Relaxed structures: Ni2As

The amount of Ga in Ni2As was varied, by putting it in place of one As atom in cells of 48, 24 and 12 atoms. In each cell the atoms and the lattice relaxed.

Ni2As (Fm-3m), relaxed in LDA (GPAW):
{"group": "Fm-3m", "cell": {"a": 5.35}, "sites": [["As", "4a", 0, 0, 0], ["Ni", "8c", 0.25, 0.25, 0.25]]}

Ni2As (Fm-3m), relaxed in revTPSS (VASP):
{"group": "Fm-3m", "cell": {"a": 5.394}, "sites": [["As", "4a", 0, 0, 0], ["Ni", "8c", 0.25, 0.25, 0.25]]}

Ni2As (Fm-3m), relaxed in HISS (our DFT code):
{"group": "Fm-3m", "cell": {"a": 5.369}, "sites": [["As", "4a", 0, 0, 0], ["Ni", "8c", 0.25, 0.25, 0.25]]}

Ni2As (Fm-3m), relaxed in HSE06 (our DFT code):
{"group": "Fm-3m", "cell": {"a": 5.401}, "sites": [["As", "4a", 0, 0, 0], ["Ni", "8c", 0.25, 0.25, 0.25]]}

Ga substituting for As in Ni2As (Fm-3m), 6.25% Ga, relaxed in r2SCAN (our DFT code):
{"group": "Im-3m", "cell": {"a": 10.838}, "sites": [["As", "6b", 0, 0, 0.5], ["As", "24h", 0, 0.2498, 0.2498], ["Ga", "2a", 0, 0, 0], ["Ni", "16f", 0.1266, 0.1266, 0.1266], ["Ni", "48k", 0.1247, 0.3749, 0.3749]]}

Ga substituting for As in Ni2As (Fm-3m), 6.25% Ga, relaxed in PBEsol (our DFT code):
{"group": "Im-3m", "cell": {"a": 10.793}, "sites": [["As", "6b", 0, 0, 0.5], ["As", "24h", 0, 0.2498, 0.2498], ["Ga", "2a", 0, 0, 0], ["Ni", "16f", 0.1267, 0.1267, 0.1267], ["Ni", "48k", 0.1247, 0.3749, 0.3749]]}

Ga substituting for As in Ni2As (Fm-3m), 6.25% Ga, relaxed in HISS (our DFT code):
{"group": "Im-3m", "cell": {"a": 10.74}, "sites": [["As", "6b", 0, 0, 0.5], ["As", "24h", 0, 0.2502, 0.2502], ["Ga", "2a", 0, 0, 0], ["Ni", "16f", 0.1283, 0.1283, 0.1283], ["Ni", "48k", 0.1241, 0.3751, 0.3751]]}

Ga substituting for As in Ni2As (Fm-3m), 6.25% Ga, relaxed in HSE06 (our DFT code):
{"group": "Im-3m", "cell": {"a": 10.803}, "sites": [["As", "6b", 0, 0, 0.5], ["As", "24h", 0, 0.2502, 0.2502], ["Ga", "2a", 0, 0, 0], ["Ni", "16f", 0.1279, 0.1279, 0.1279], ["Ni", "48k", 0.1244, 0.3751, 0.3751]]}

Ga substituting for As in Ni2As (Fm-3m), 12.5% Ga, relaxed in r2SCAN (our DFT code):
{"group": "Fm-3m", "cell": {"a": 10.838}, "sites": [["As", "4b", 0, 0, 0.5], ["As", "24d", 0, 0.25, 0.25], ["Ga", "4a", 0, 0, 0], ["Ni", "32f", 0.1247, 0.1247, 0.3753], ["Ni", "32f", 0.1266, 0.1266, 0.1266]]}

Ga substituting for As in Ni2As (Fm-3m), 12.5% Ga, relaxed in PBEsol (our DFT code):
{"group": "Fm-3m", "cell": {"a": 10.793}, "sites": [["As", "4b", 0, 0, 0.5], ["As", "24d", 0, 0.25, 0.25], ["Ga", "4a", 0, 0, 0], ["Ni", "32f", 0.1247, 0.1247, 0.3753], ["Ni", "32f", 0.1268, 0.1268, 0.1268]]}

Ga substituting for As in Ni2As (Fm-3m), 12.5% Ga, relaxed in HISS (our DFT code):
{"group": "Fm-3m", "cell": {"a": 10.746}, "sites": [["As", "4b", 0, 0, 0.5], ["As", "24d", 0, 0.25, 0.25], ["Ga", "4a", 0, 0, 0], ["Ni", "32f", 0.124, 0.124, 0.376], ["Ni", "32f", 0.1283, 0.1283, 0.1283]]}

Ga substituting for As in Ni2As (Fm-3m), 12.5% Ga, relaxed in HSE06 (our DFT code):
{"group": "Fm-3m", "cell": {"a": 10.808}, "sites": [["As", "4b", 0, 0, 0.5], ["As", "24d", 0, 0.25, 0.25], ["Ga", "4a", 0, 0, 0], ["Ni", "32f", 0.1242, 0.1242, 0.3758], ["Ni", "32f", 0.1278, 0.1278, 0.1278]]}

Ga substituting for As in Ni2As (Fm-3m), 25% Ga, relaxed in r2SCAN (our DFT code):
{"group": "Pm-3m", "cell": {"a": 5.416}, "sites": [["As", "3c", 0, 0.5, 0.5], ["Ga", "1a", 0, 0, 0], ["Ni", "8g", 0.2525, 0.2525, 0.2525]]}

Ga substituting for As in Ni2As (Fm-3m), 25% Ga, relaxed in PBEsol (our DFT code):
{"group": "Pm-3m", "cell": {"a": 5.395}, "sites": [["As", "3c", 0, 0.5, 0.5], ["Ga", "1a", 0, 0, 0], ["Ni", "8g", 0.2527, 0.2527, 0.2527]]}

Ga substituting for As in Ni2As (Fm-3m), 25% Ga, relaxed in LDA (GPAW):
{"group": "Pm-3m", "cell": {"a": 5.347}, "sites": [["As", "3c", 0, 0.5, 0.5], ["Ga", "1a", 0, 0, 0], ["Ni", "8g", 0.2527, 0.2527, 0.2527]]}

Ga substituting for As in Ni2As (Fm-3m), 25% Ga, relaxed in revTPSS (VASP):
{"group": "Pm-3m", "cell": {"a": 5.39}, "sites": [["As", "3c", 0, 0.5, 0.5], ["Ga", "1a", 0, 0, 0], ["Ni", "8g", 0.2523, 0.2523, 0.2523]]}

Ga substituting for As in Ni2As (Fm-3m), 25% Ga, relaxed in HISS (our DFT code):
{"group": "Pm-3m", "cell": {"a": 5.373}, "sites": [["As", "3c", 0, 0.5, 0.5], ["Ga", "1a", 0, 0, 0], ["Ni", "8g", 0.254, 0.254, 0.254]]}

Ga substituting for As in Ni2As (Fm-3m), 25% Ga, relaxed in HSE06 (our DFT code):
{"group": "Pm-3m", "cell": {"a": 5.404}, "sites": [["As", "3c", 0, 0.5, 0.5], ["Ga", "1a", 0, 0, 0], ["Ni", "8g", 0.2537, 0.2537, 0.2537]]}
